Relaxed structures from a DFT study of Si on O's site in LiNbO3 (R3c)

They can include metastable forms and reference structures, such as a clean host or a free molecule. Learned potentials proposed many of the starting structures, and made any amorphous part.

A periodic cell (Li16Nb16O47Si, charge -1, atomic moments summing to 0.9 μB), relaxed in r2SCAN:
80
Lattice="-5.1376 -8.8986 0 -10.2753 0 0 -5.1376 -2.9662 -9.2559" pbc="T T T"
Li -20.499 -11.816 -9.226
Li -17.935 -7.425 -9.202
Li -10.316 -3.011 -9.233
Nb -12.913 -10.546 -8.711
Nb -17.886 -10.389 -8.566
Nb -10.244 -5.976 -8.538
Nb -15.439 -5.885 -8.521
Li -10.166 -8.937 -8.321
O -9.321 -10.603 -7.779
O -14.553 -10.584 -7.66
O -11.837 -2.886 -7.65
O -6.739 -2.833 -7.671
O -17.272 -8.841 -7.6
O -14.43 -7.368 -7.65
O -9.276 -7.362 -7.601
O -11.935 -6.144 -7.552
O -6.791 -6.101 -7.608
O -14.739 -4.412 -7.583
O -9.583 -4.433 -7.588
O -12.079 -9.024 -7.449
Li -15.429 -8.96 -6.93
Li -7.663 -4.453 -6.873
Li -12.84 -4.379 -6.896
Nb -13.013 -7.323 -6.296
Nb -10.234 -2.981 -6.253
Nb -7.74 -7.476 -6.185
Nb -5.125 -2.833 -6.245
Si -11.279 -9.547 -6.031
O -11.24 -7.93 -5.402
O -16.096 -10.337 -5.318
O -13.805 -8.797 -5.291
O -16.271 -7.59 -5.306
O -13.591 -5.88 -5.273
O -8.397 -5.88 -5.328
O -11.255 -4.34 -5.312
O -6.185 -4.22 -5.253
O -13.653 -3.129 -5.282
O -8.618 -3.142 -5.293
O -8.553 -8.745 -5.105
Li -5.205 -5.866 -4.675
Li -10.258 -5.951 -4.566
Li -12.802 -1.515 -4.623
Li -7.874 -1.578 -4.362
Nb -15.42 -8.928 -3.955
Nb -12.832 -4.395 -3.972
Nb -7.668 -4.471 -3.946
Nb -10.202 -9.02 -3.738
O -9.598 -7.294 -3.059
O -6.802 -9.092 -2.966
O -14.706 -7.418 -2.963
O -11.854 -5.817 -3.047
O -6.708 -5.847 -3.015
O -9.385 -4.598 -3.012
O -4.244 -4.608 -3
O -7.045 -2.922 -2.974
O -4.145 -1.564 -2.974
O -9.285 -1.376 -2.986
O -11.936 -9.118 -2.917
O -12.091 -2.927 -2.942
Li -7.718 -7.419 -2.408
Li -12.781 -7.445 -2.326
Li -10.221 -2.989 -2.284
Li -5.187 -3.04 -2.241
Nb -5.07 -5.953 -1.732
Nb -10.265 -5.886 -1.657
Nb -2.502 -1.566 -1.63
Nb -7.712 -1.498 -1.557
O -8.465 -8.893 -0.76
O -13.516 -8.85 -0.71
O -11.261 -7.283 -0.727
O -8.605 -6.087 -0.698
O -10.967 -4.377 -0.692
O -8.694 -2.867 -0.651
O -11.138 -1.64 -0.652
O -6.118 -7.22 -0.628
O -13.768 -6.09 -0.638
O -5.785 -4.459 -0.598
O -3.52 -2.841 -0.603
O -6.034 -1.717 -0.645
Li -7.698 -4.464 -0.124

A periodic cell (Li16Nb16O47Si, charge -2), relaxed in r2SCAN:
80
Lattice="-5.1376 -8.8986 0 -10.2753 0 0 -5.1376 -2.9662 -9.2559" pbc="T T T"
Li -7.687 -7.385 -9.254
Li -10.293 -3.006 -9.222
Nb -12.848 -10.57 -8.693
Nb -15.388 -6.03 -8.61
Nb -10.22 -5.964 -8.592
Nb -17.918 -10.361 -8.522
Li -10.221 -8.906 -8.277
O -14.618 -4.425 -7.79
O -9.349 -10.583 -7.745
O -14.351 -7.352 -7.687
O -9.219 -7.33 -7.659
O -6.742 -6.065 -7.655
O -6.712 -2.967 -7.748
O -11.838 -2.864 -7.652
O -14.496 -10.548 -7.627
O -17.237 -8.819 -7.622
O -11.944 -6.164 -7.639
O -9.623 -4.411 -7.581
O -11.893 -9.118 -7.267
Li -12.731 -4.488 -6.991
Li -15.357 -8.899 -6.917
Li -7.718 -4.49 -6.912
Nb -4.998 -3.218 -6.331
Nb -10.206 -2.942 -6.269
Nb -7.711 -7.411 -6.211
Nb -12.805 -7.33 -6.211
Si -11.204 -9.933 -5.965
O -8.37 -5.811 -5.368
O -16.117 -10.307 -5.33
O -13.836 -8.704 -5.276
O -16.258 -7.552 -5.343
O -13.582 -5.814 -5.342
O -6.106 -4.362 -5.279
O -11.234 -4.271 -5.264
O -13.668 -3.101 -5.33
O -8.559 -3.117 -5.319
O -11.205 -7.427 -5.223
O -8.545 -8.654 -5.14
Li -15.406 -5.952 -4.62
Li -10.202 -5.88 -4.571
Li -2.573 -1.487 -4.606
Li -7.89 -1.482 -4.355
Nb -15.428 -8.915 -3.991
Nb -12.784 -4.473 -3.967
Nb -10.29 -8.913 -3.917
Nb -7.69 -4.419 -3.92
O -4.186 -1.426 -3.078
O -6.83 -9.047 -3.004
O -14.754 -7.385 -2.968
O -9.579 -7.217 -3.028
O -11.872 -5.799 -2.97
O -6.743 -5.805 -2.992
O -9.364 -4.571 -3.008
O -4.248 -4.59 -3.008
O -12.171 -2.914 -2.974
O -6.998 -2.87 -3.039
O -9.298 -1.356 -3.015
O -11.973 -9.033 -2.881
Li -7.709 -7.418 -2.414
Li -12.838 -7.42 -2.26
Li -10.251 -2.962 -2.292
Li -5.124 -2.952 -2.3
Nb -5.068 -5.909 -1.738
Nb -2.498 -1.507 -1.699
Nb -10.204 -5.978 -1.626
Nb -7.692 -1.415 -1.594
O -8.455 -8.834 -0.755
O -8.694 -2.849 -0.752
O -13.531 -8.811 -0.695
O -11.238 -7.282 -0.686
O -10.957 -4.377 -0.734
O -3.576 -2.783 -0.663
O -11.161 -1.657 -0.73
O -6.045 -1.681 -0.664
O -6.102 -7.191 -0.602
O -13.751 -6.086 -0.646
O -8.578 -6.048 -0.627
O -5.81 -4.448 -0.597
Li -7.691 -4.361 -0.083
Li -15.374 -8.897 -0.02

A periodic cell (Li38Nb38O113Si), relaxed in r2SCAN:
190
Lattice="7.7065 10.3818 4.6279 12.8441 -1.4831 -4.6279 -5.1376 11.8649 -4.6279" pbc="T T T"
O 8.444 8.902 -7.776
O 6.122 10.378 -7.784
O 8.661 11.569 -7.78
Li 8.047 13.328 -7.368
Li 10.36 8.857 -6.965
Li 5.116 8.855 -6.916
Nb 7.824 10.16 -6.329
Nb 10.274 5.944 -6.248
Nb 2.56 10.378 -6.246
Nb 10.3 14.84 -6.217
Si 6.518 12.185 -5.907
O 9.273 4.58 -5.366
O 4.445 7.442 -5.354
O 9.587 7.479 -5.375
O 1.577 9.016 -5.362
O 11.871 8.998 -5.358
O -0.879 10.205 -5.363
O 1.908 11.932 -5.354
O 12.17 11.904 -5.352
O 11.999 14.646 -5.371
O 9.617 16.409 -5.37
O 11.877 17.912 -5.354
O 12.159 2.998 -5.339
O 6.812 5.732 -5.349
O 11.942 5.752 -5.347
O 6.705 8.946 -5.328
O 4.208 10.159 -5.337
O 9.45 10.214 -5.324
O 4.111 13.517 -5.333
O 9.335 13.554 -5.288
O 6.734 14.788 -5.268
Li 10.262 3.047 -4.696
Li 2.571 7.408 -4.623
Li 7.711 7.377 -4.594
Li 12.848 7.424 -4.605
Li 0.027 11.829 -4.615
Li 10.251 11.889 -4.633
Li 7.739 16.327 -4.595
Li 12.826 16.284 -4.605
Li 4.806 11.752 -4.325
Nb 10.231 -0.201 -4.051
Nb 15.396 17.716 -3.97
Nb 7.722 4.442 -3.918
Nb 12.864 4.467 -3.948
Nb 0.012 8.866 -3.943
Nb 5.169 8.868 -3.927
Nb 10.276 8.918 -3.923
Nb -2.494 13.315 -3.95
Nb 7.636 13.318 -3.929
Nb 12.841 13.327 -3.919
Nb 2.538 13.376 -3.914
Nb 10.26 17.796 -3.918
O 3.562 3.071 -3.056
O 8.744 3.06 -3.07
O 13.905 3.134 -3.067
O 11.174 4.175 -3.064
O 11.281 7.528 -3.055
O -1.672 8.698 -3.06
O 3.461 8.683 -3.052
O -1.542 11.947 -3.053
O 8.662 11.939 -3.096
O 11.157 13.158 -3.055
O 8.335 14.986 -3.076
O 0.997 16.428 -3.054
O 16.405 16.397 -3.059
O 10.962 19.349 -3.061
O 8.623 -0.186 -3.041
O 5.839 1.549 -3.049
O 6.041 4.272 -3.038
O 3.259 5.959 -3.039
O 8.41 5.982 -3.044
O 13.52 5.987 -3.042
O 0.998 7.518 -3.049
O 6.133 7.51 -3.022
O 8.6 8.709 -3.047
O 13.751 8.711 -3.042
O 0.691 10.424 -3.048
O 5.773 10.445 -3.038
O 10.986 10.423 -3.02
O 16.115 10.43 -3.006
O 3.496 12.017 -2.987
O 13.859 11.99 -3.032
O 0.869 13.188 -3.044
O 16.317 13.179 -2.994
O -1.89 14.892 -3.044
O 3.256 14.916 -3.039
O 13.526 14.873 -3.041
O 11.265 16.434 -3.044
O 6.082 16.479 -2.997
O 3.456 17.641 -3.031
O 13.746 17.602 -3.047
O 8.6 17.657 -3.04
O 5.987 13.198 -2.891
O 11.166 1.199 -2.652
Li 10.229 14.824 -2.354
Li 7.743 1.473 -2.308
Li 0.019 5.931 -2.322
Li 5.144 5.929 -2.305
Li 15.393 5.934 -2.292
Li 10.294 5.96 -2.316
Li 2.586 10.367 -2.297
Li 7.685 10.37 -2.311
Li 12.867 10.384 -2.305
Li -0.017 14.836 -2.289
Li 15.407 14.816 -2.285
Li 5.133 14.854 -2.273
Li 7.707 19.269 -2.291
Nb 0.026 2.967 -1.617
Nb 5.145 2.964 -1.633
Nb 10.245 3.059 -1.564
Nb 2.582 7.432 -1.618
Nb 7.718 7.42 -1.598
Nb 12.831 7.422 -1.612
Nb 0.016 11.841 -1.602
Nb 5.149 11.909 -1.561
Nb 10.26 11.86 -1.625
Nb 15.446 11.865 -1.579
Nb 2.579 16.286 -1.611
Nb 7.725 16.266 -1.631
Nb 12.839 16.289 -1.606
Nb 5.156 20.741 -1.615
O 1.922 0.062 -0.788
O 4.174 1.581 -0.757
O 1.565 6.051 -0.751
O 17.273 8.924 -0.776
O 9.567 13.398 -0.753
O 1.863 17.845 -0.751
O 4.158 19.375 -0.755
O 1.689 20.567 -0.771
O 1.684 2.795 -0.719
O 6.8 2.814 -0.72
O 4.452 4.509 -0.736
O 9.529 4.578 -0.724
O 6.732 6.045 -0.734
O 11.834 6.054 -0.738
O 4.257 7.231 -0.745
O 14.517 7.227 -0.741
O 9.391 7.276 -0.726
O 1.884 8.946 -0.725
O 7.015 8.961 -0.738
O 12.168 8.965 -0.735
O 4.129 10.498 -0.721
O 9.274 10.496 -0.741
O 14.428 10.503 -0.728
O 19.563 10.515 -0.714
O 1.68 11.687 -0.708
O 6.814 11.685 -0.698
O 11.935 11.692 -0.731
O 17.12 11.714 -0.655
O 4.409 13.402 -0.65
O 14.731 13.393 -0.711
O 1.593 14.942 -0.721
O 11.857 14.924 -0.728
O 6.703 14.959 -0.706
O 4.24 16.135 -0.715
O 9.395 16.128 -0.733
O 7.048 17.861 -0.744
Li 2.569 4.46 0.015
Li 7.689 4.477 0.032
Li 5.129 8.906 -0.04
Li 10.287 8.917 0.005
Li 15.355 8.861 -0.01
Li 2.556 13.346 0.05
Li 7.704 13.348 0.006
Li 12.844 13.337 -0.001
Li 5.184 17.787 -0.019
Nb 5.133 5.9 0.679
Nb 10.271 5.959 0.724
Nb 2.593 10.383 0.712
Nb 7.717 10.37 0.712
Nb 12.841 10.391 0.7
Nb 5.143 14.829 0.731
Nb 10.278 14.825 0.696
O 3.495 5.796 1.586
O 5.851 7.475 1.552
O 10.99 7.503 1.562
O 3.566 8.994 1.571
O 8.707 9 1.572
O 13.836 9.026 1.579
O 6.035 10.21 1.583
O 11.169 10.207 1.561
O 8.402 11.912 1.59
O 6.133 13.457 1.589
O 8.594 14.642 1.575
O 5.842 16.366 1.599
Li 7.733 7.409 2.295
Li 10.285 11.839 2.305
Li 5.167 11.856 2.256
Nb 5.174 8.799 2.95
Li 7.768 10.36 4.591

A periodic cell (Li38Nb38O113Si, charge +2), relaxed in r2SCAN:
190
Lattice="7.7065 10.3818 4.6279 12.8441 -1.4831 -4.6279 -5.1376 11.8649 -4.6279" pbc="T T T"
O 8.803 9.001 -7.931
O 6.095 10.398 -7.726
O 8.645 11.828 -7.525
Li 10.462 8.896 -6.989
Li 4.931 8.77 -6.912
Nb 7.533 9.757 -6.654
Nb 10.346 14.878 -6.304
Nb 10.262 5.969 -6.244
Nb 2.557 10.366 -6.227
Si 8.533 11.933 -5.842
O 9.552 7.572 -5.424
O 11.809 9.063 -5.382
O 4.259 10.162 -5.386
O 9.279 10.458 -5.434
O 1.903 11.912 -5.356
O 12.228 11.931 -5.359
O 9.508 13.237 -5.426
O 4.162 13.439 -5.353
O 9.579 16.316 -5.352
O 11.831 17.897 -5.359
O 12.179 2.978 -5.302
O 9.28 4.602 -5.343
O 6.806 5.73 -5.322
O 11.917 5.769 -5.328
O 4.384 7.456 -5.32
O 6.696 8.789 -5.294
O 1.578 9.002 -5.349
O -0.883 10.201 -5.348
O 6.842 14.597 -5.309
O 11.961 14.66 -5.344
Li 10.274 2.993 -4.635
Li 2.552 7.401 -4.59
Li 12.829 7.45 -4.624
Li 0.05 11.834 -4.628
Li 7.702 16.307 -4.616
Li 12.848 16.328 -4.568
Li 7.714 7.321 -4.537
Li 4.97 11.8 -4.519
Li 10.571 11.841 -4.407
Nb 10.216 0.031 -3.993
Nb -2.424 13.348 -4.018
Nb 7.737 4.424 -3.911
Nb 12.848 4.478 -3.917
Nb 0.022 8.879 -3.923
Nb 5.121 8.856 -3.892
Nb 10.251 8.897 -3.944
Nb 2.585 13.355 -3.909
Nb 12.885 13.367 -3.905
Nb 10.253 17.754 -3.904
Nb 15.406 17.834 -3.906
Nb 7.643 13.402 -3.814
Li 12.834 1.529 -3.535
O 11.225 7.571 -3.056
O 8.574 8.712 -3.053
O 5.805 10.441 -3.079
O 10.932 10.444 -3.071
O -1.538 12.006 -3.054
O 5.954 13.135 -3.072
O -1.841 14.88 -3.082
O 8.482 14.93 -3.068
O 10.913 19.324 -3.06
O 8.613 -0.197 -3.042
O 5.835 1.542 -3.047
O 10.976 1.489 -3.038
O 3.561 3.075 -3.024
O 8.724 3.066 -3.037
O 13.853 3.096 -3.049
O 11.181 4.239 -3.025
O 6.034 4.269 -3.035
O 3.253 5.98 -3.011
O 8.389 5.983 -3.036
O 13.52 6.01 -3.039
O 0.999 7.523 -3.033
O 6.09 7.512 -2.969
O -1.656 8.688 -3.044
O 3.44 8.714 -3.018
O 13.717 8.72 -3.044
O 0.684 10.427 -3.035
O 16.106 10.42 -3.037
O 3.546 11.96 -3.039
O 8.667 12.004 -3.01
O 13.86 11.966 -3.033
O 11.203 13.14 -3.04
O 0.901 13.162 -3.048
O 16.317 13.162 -3.035
O 3.255 14.88 -3.025
O 13.551 14.866 -3.001
O 0.996 16.425 -3.015
O 6.136 16.41 -3.048
O 11.238 16.409 -3.033
O 16.38 16.473 -3.013
O 3.463 17.602 -3.042
O 8.568 17.625 -3.049
O 13.643 17.565 -3.019
Li 7.721 1.469 -2.289
Li 0.007 5.94 -2.311
Li 5.127 5.927 -2.29
Li 10.273 5.912 -2.285
Li 15.405 5.942 -2.304
Li 2.562 10.364 -2.294
Li 7.69 10.384 -2.345
Li 12.821 10.379 -2.307
Li 0.036 14.814 -2.274
Li 5.119 14.83 -2.281
Li 10.312 14.808 -2.294
Li 15.426 14.838 -2.283
Li 7.701 19.28 -2.308
Nb 0.013 2.989 -1.704
Nb 10.324 2.93 -1.591
Nb 5.19 3.003 -1.644
Nb 2.57 7.418 -1.587
Nb 7.715 7.418 -1.599
Nb 12.845 7.42 -1.591
Nb 17.961 7.383 -1.606
Nb 5.112 11.832 -1.577
Nb 15.383 11.846 -1.624
Nb 0.045 11.874 -1.608
Nb 10.259 11.857 -1.586
Nb 2.576 16.342 -1.58
Nb 7.72 16.312 -1.596
Nb 12.869 16.35 -1.601
Nb 5.152 20.739 -1.599
O 1.914 0.102 -0.777
O 4.15 19.382 -0.768
O 4.177 1.598 -0.742
O 1.62 2.792 -0.67
O 6.832 2.784 -0.726
O 4.467 4.496 -0.724
O 9.622 4.468 -0.72
O 6.728 6.032 -0.703
O 11.838 6.05 -0.742
O 1.554 6.055 -0.725
O 4.234 7.22 -0.695
O 9.378 7.221 -0.722
O 14.51 7.213 -0.735
O 7.013 8.944 -0.718
O 17.298 8.942 -0.745
O 1.871 8.953 -0.713
O 12.16 8.958 -0.727
O 4.141 10.464 -0.713
O 9.283 10.479 -0.728
O 14.436 10.484 -0.725
O 19.602 10.539 -0.685
O 1.704 11.672 -0.721
O 6.804 11.677 -0.739
O 11.952 11.671 -0.736
O 17.104 11.668 -0.73
O 4.452 13.39 -0.724
O 9.585 13.395 -0.719
O 14.754 13.388 -0.714
O 6.713 14.938 -0.744
O 11.827 14.942 -0.728
O 1.597 14.958 -0.712
O 4.258 16.14 -0.713
O 9.374 16.142 -0.703
O 7.023 17.849 -0.727
O 1.888 17.859 -0.684
O 1.67 20.571 -0.723
Li 7.748 4.432 0.026
Li 2.566 4.465 -0.037
Li 5.131 8.88 0.024
Li 10.281 8.887 0.02
Li 15.398 8.855 0.017
Li 2.584 13.34 0.01
Li 7.707 13.342 -0.023
Li 12.841 13.344 -0.025
Li 5.14 17.817 0.002
Nb 5.199 5.92 0.693
Nb 10.287 5.912 0.717
Nb 2.559 10.366 0.725
Nb 7.699 10.357 0.698
Nb 12.843 10.381 0.715
Nb 5.133 14.844 0.706
Nb 10.328 14.835 0.692
O 3.477 5.727 1.602
O 5.831 7.459 1.596
O 10.96 7.467 1.586
O 3.561 9 1.592
O 8.694 9.024 1.598
O 13.839 9.02 1.594
O 6.035 10.191 1.6
O 11.176 10.194 1.578
O 8.392 11.907 1.576
O 6.122 13.457 1.574
O 8.604 14.651 1.574
O 5.803 16.371 1.622
Li 7.73 7.415 2.34
Li 5.134 11.842 2.28
Li 10.28 11.829 2.268
Li 7.734 10.381 4.269

A periodic cell (Li38Nb38O113Si, charge +4), relaxed in r2SCAN:
190
Lattice="7.7065 10.3818 4.6279 12.8441 -1.4831 -4.6279 -5.1376 11.8649 -4.6279" pbc="T T T"
O 8.588 11.851 -7.663
O 8.475 8.842 -7.6
O 6.001 10.489 -7.637
Li 7.698 13.531 -7.099
Li 5.063 8.842 -7.002
Li 10.338 8.854 -6.956
Nb 7.689 10.437 -6.783
Nb 10.282 5.926 -6.243
Nb 2.575 10.351 -6.232
Nb 10.255 14.83 -6.247
O 12.161 3.037 -5.353
O 9.296 4.559 -5.35
O 6.826 5.733 -5.381
O 11.967 5.762 -5.361
O 4.521 7.483 -5.394
O 1.586 8.997 -5.351
O 11.803 9.056 -5.374
O -0.869 10.193 -5.354
O 4.265 10.186 -5.373
O 1.894 11.898 -5.358
O 12.151 11.921 -5.381
O 4.134 13.443 -5.377
O 9.255 13.426 -5.386
O 6.81 14.487 -5.407
O 11.93 14.641 -5.357
O 11.832 17.89 -5.359
O 9.608 7.448 -5.338
O 6.884 9.103 -5.255
O 9.207 10.2 -5.256
O 9.562 16.343 -5.345
Li 10.291 2.99 -4.658
Li 7.732 7.381 -4.728
Li 12.895 7.411 -4.652
Li 0.032 11.837 -4.661
Li 10.263 11.838 -4.727
Li 7.674 16.347 -4.66
Li 12.829 16.294 -4.659
Li 2.552 7.373 -4.647
Li 5.028 11.834 -4.604
Si 7.738 10.284 -4.214
Nb 10.164 0.082 -4.02
Nb 7.727 4.484 -3.952
Nb 5.121 8.796 -4.01
Nb 10.38 8.895 -3.985
Nb 12.791 13.326 -3.959
Nb -2.461 13.379 -4.006
Nb 7.715 13.415 -3.985
Nb 15.412 17.723 -3.958
Nb 12.843 4.487 -3.939
Nb 0.012 8.887 -3.915
Nb 2.59 13.317 -3.944
Nb 10.261 17.774 -3.92
O 6.191 10.393 -3.265
O 8.456 11.665 -3.298
O 8.47 9.027 -3.187
O 8.568 -0.177 -3.062
O 5.818 1.531 -3.051
O 10.956 1.521 -3.067
O 3.573 3.094 -3.056
O 8.704 3.089 -3.052
O 13.873 3.128 -3.067
O 3.248 5.991 -3.082
O 13.527 6.016 -3.053
O 8.402 6.05 -3.095
O 1.023 7.539 -3.053
O 6.14 7.514 -3.056
O 13.743 8.702 -3.076
O 10.973 10.437 -3.051
O 16.087 10.435 -3.064
O 3.619 11.931 -3.103
O 6.034 13.103 -3.147
O 11.085 13.125 -3.104
O 16.306 13.148 -3.076
O 0.891 13.152 -3.061
O -1.869 14.894 -3.057
O 13.508 14.868 -3.063
O 1.006 16.428 -3.059
O 6.155 16.42 -3.088
O 16.425 16.388 -3.054
O 3.474 17.594 -3.054
O 6.058 4.277 -3.04
O 11.193 4.254 -3.019
O 11.228 7.533 -3.025
O -1.663 8.701 -3.034
O 3.519 8.748 -3.034
O 0.673 10.44 -3.034
O -1.619 11.995 -3.031
O 13.8 11.986 -3.042
O 3.257 14.845 -3.042
O 8.411 14.824 -3.025
O 11.269 16.426 -3.037
O 8.587 17.586 -3.046
O 13.754 17.614 -3.047
O 10.936 19.322 -3.046
Li 7.671 1.466 -2.317
Li 0.025 5.939 -2.318
Li 5.118 5.927 -2.311
Li 10.28 5.931 -2.306
Li 15.403 5.935 -2.315
Li 12.868 10.341 -2.311
Li 2.593 10.368 -2.318
Li 5.157 14.831 -2.339
Li 10.279 14.809 -2.288
Li 15.433 14.798 -2.342
Li 0.014 14.852 -2.324
Li 7.711 19.26 -2.31
Li 7.714 10.379 -1.875
Nb 10.212 2.959 -1.659
Nb 0.049 11.899 -1.656
Nb 15.353 11.873 -1.656
Nb 12.862 16.239 -1.662
Nb -0.006 2.993 -1.609
Nb 5.174 2.998 -1.644
Nb 2.586 7.403 -1.614
Nb 7.677 7.395 -1.614
Nb 12.858 7.417 -1.605
Nb 17.961 7.381 -1.601
Nb 10.336 11.832 -1.604
Nb 5.157 11.889 -1.631
Nb 2.575 16.276 -1.619
Nb 7.683 16.328 -1.599
Nb 5.168 20.744 -1.599
O 9.38 7.241 -0.775
O 1.914 8.962 -0.758
O 4.181 10.498 -0.785
O 17.073 11.699 -0.752
O 4.472 13.373 -0.759
O 9.582 13.375 -0.785
O 6.694 14.932 -0.768
O 9.371 16.109 -0.754
O 1.898 0.047 -0.724
O 4.16 1.604 -0.732
O 1.675 2.792 -0.744
O 6.822 2.762 -0.733
O 4.474 4.503 -0.735
O 9.605 4.481 -0.733
O 1.587 6.059 -0.739
O 6.745 6.058 -0.724
O 11.848 6.058 -0.748
O 4.268 7.21 -0.746
O 14.521 7.222 -0.728
O 17.294 8.939 -0.731
O 7.034 8.952 -0.722
O 12.176 8.976 -0.75
O 9.286 10.505 -0.73
O 14.413 10.508 -0.741
O 19.543 10.518 -0.74
O 1.676 11.693 -0.738
O 6.823 11.676 -0.733
O 11.948 11.706 -0.715
O 14.74 13.411 -0.738
O 1.551 14.94 -0.735
O 11.857 14.938 -0.744
O 4.246 16.109 -0.743
O 1.895 17.826 -0.726
O 7.011 17.849 -0.718
O 4.155 19.395 -0.727
O 1.665 20.559 -0.72
Li 7.708 4.437 0.03
Li 2.558 4.464 -0.011
Li 5.143 8.885 -0.014
Li 10.28 8.895 -0.005
Li 15.402 8.873 -0.005
Li 7.707 13.344 -0.013
Li 12.862 13.345 0.029
Li 2.58 13.352 0.005
Li 5.135 17.784 0.005
Nb 5.127 5.929 0.723
Nb 10.278 5.937 0.694
Nb 12.857 10.347 0.727
Nb 2.585 10.366 0.69
Nb 7.711 10.372 0.749
Nb 5.157 14.838 0.709
Nb 10.264 14.821 0.69
O 3.468 5.757 1.607
O 5.825 7.467 1.586
O 10.958 7.469 1.578
O 3.58 9.015 1.568
O 8.691 9.015 1.624
O 13.834 8.993 1.592
O 6.051 10.203 1.63
O 11.171 10.19 1.582
O 8.398 11.897 1.623
O 6.14 13.46 1.566
O 8.596 14.638 1.564
O 5.848 16.353 1.587
Li 7.718 7.387 2.294
Li 5.131 11.861 2.263
Li 10.286 11.867 2.266
Li 7.698 10.38 3.913
